Relaxed structures: YSb

Films of YSb with (110) faces were cut to different thicknesses. Each has the bulk's composition, and bare surfaces. The in-plane lattice was held at the bulk's, and all atoms relaxed.

YSb (Fm-3m), relaxed in optB88-vdW (SIESTA):
{"group": "Fm-3m", "cell": {"a": 6.196}, "sites": [["Sb", "4a", 0, 0, 0], ["Y", "4b", 0, 0, 0.5]]}

The (110) surface of YSb (Fm-3m), 6.5 Å film, relaxed in PBEsol (Quantum ESPRESSO):
6
Lattice="4.3234 0 0 0 6.1142 0 0 0 17.3264" pbc="T T F"
Sb 2.162 3.057 6.353
Y 2.162 0 6.649
Sb 0 0 8.663
Y 0 3.057 8.663
Y 2.162 0 10.677
Sb 2.162 3.057 10.974

The (110) surface of YSb (Fm-3m), 6.5 Å film, relaxed in optB88-vdW (SIESTA):
6
Lattice="4.3809 0 0 0 6.1955 0 0 0 17.3264" pbc="T T F"
Sb 2.19 3.098 6.323
Y 2.19 0 6.63
Sb 0 0 8.663
Y 0 3.098 8.663
Y 2.19 0 10.696
Sb 2.19 3.098 11.004

The (110) surface of YSb (Fm-3m), 8.7 Å film, relaxed in PBEsol (Quantum ESPRESSO):
8
Lattice="4.3234 0 0 0 6.1142 0 0 0 19.4895" pbc="T T F"
Sb 2.162 3.057 6.326
Y 2.162 0 6.761
Y 0 3.057 8.487
Sb 0 0 8.758
Sb 2.162 3.057 10.732
Y 2.162 0 11.003
Y 0 3.057 12.729
Sb 0 0 13.164

The (110) surface of YSb (Fm-3m), 8.7 Å film, relaxed in optB88-vdW (SIESTA):
8
Lattice="4.3809 0 0 0 6.1955 0 0 0 19.4895" pbc="T T F"
Sb 2.19 3.098 6.285
Y 2.19 0 6.728
Y 0 3.098 8.457
Sb 0 0 8.738
Sb 2.19 3.098 10.751
Y 2.19 0 11.033
Y 0 3.098 12.762
Sb 0 0 13.205

The (110) surface of YSb (Fm-3m), 10.8 Å film, relaxed in PBEsol (Quantum ESPRESSO):
10
Lattice="4.3234 0 0 0 6.1142 0 0 0 21.6527" pbc="T T F"
Sb 2.162 3.057 6.308
Y 2.162 0 6.702
Y 0 3.057 8.6
Sb 0 0 8.693
Y 2.162 0 10.826
Sb 2.162 3.057 10.826
Sb 0 0 12.96
Y 0 3.057 13.052
Y 2.162 0 14.951
Sb 2.162 3.057 15.345

The (110) surface of YSb (Fm-3m), 10.8 Å film, relaxed in optB88-vdW (SIESTA):
10
Lattice="4.3809 0 0 0 6.1955 0 0 0 21.6527" pbc="T T F"
Sb 2.19 3.098 6.26
Y 2.19 0 6.656
Y 0 3.098 8.565
Sb 0 0 8.664
Y 2.19 0 10.826
Sb 2.19 3.098 10.826
Sb 0 0 12.989
Y 0 3.098 13.088
Y 2.19 0 14.997
Sb 2.19 3.098 15.393

The (110) surface of YSb (Fm-3m), 13.0 Å film, relaxed in PBEsol (Quantum ESPRESSO):
12
Lattice="4.3234 0 0 0 6.1142 0 0 0 23.8159" pbc="T T F"
Sb 2.162 3.057 6.317
Y 2.162 0 6.743
Y 0 3.057 8.559
Sb 0 0 8.732
Sb 2.162 3.057 10.766
Y 2.162 0 10.921
Y 0 3.057 12.895
Sb 0 0 13.05
Sb 2.162 3.057 15.084
Y 2.162 0 15.257
Y 0 3.057 17.073
Sb 0 0 17.498

The (110) surface of YSb (Fm-3m), 13.0 Å film, relaxed in optB88-vdW (SIESTA):
12
Lattice="4.3809 0 0 0 6.1955 0 0 0 23.8159" pbc="T T F"
Sb 2.19 3.098 6.254
Y 2.19 0 6.682
Y 0 3.098 8.505
Sb 0 0 8.686
Sb 2.19 3.098 10.757
Y 2.19 0 10.916
Y 0 3.098 12.9
Sb 0 0 13.059
Sb 2.19 3.098 15.13
Y 2.19 0 15.311
Y 0 3.098 17.134
Sb 0 0 17.562
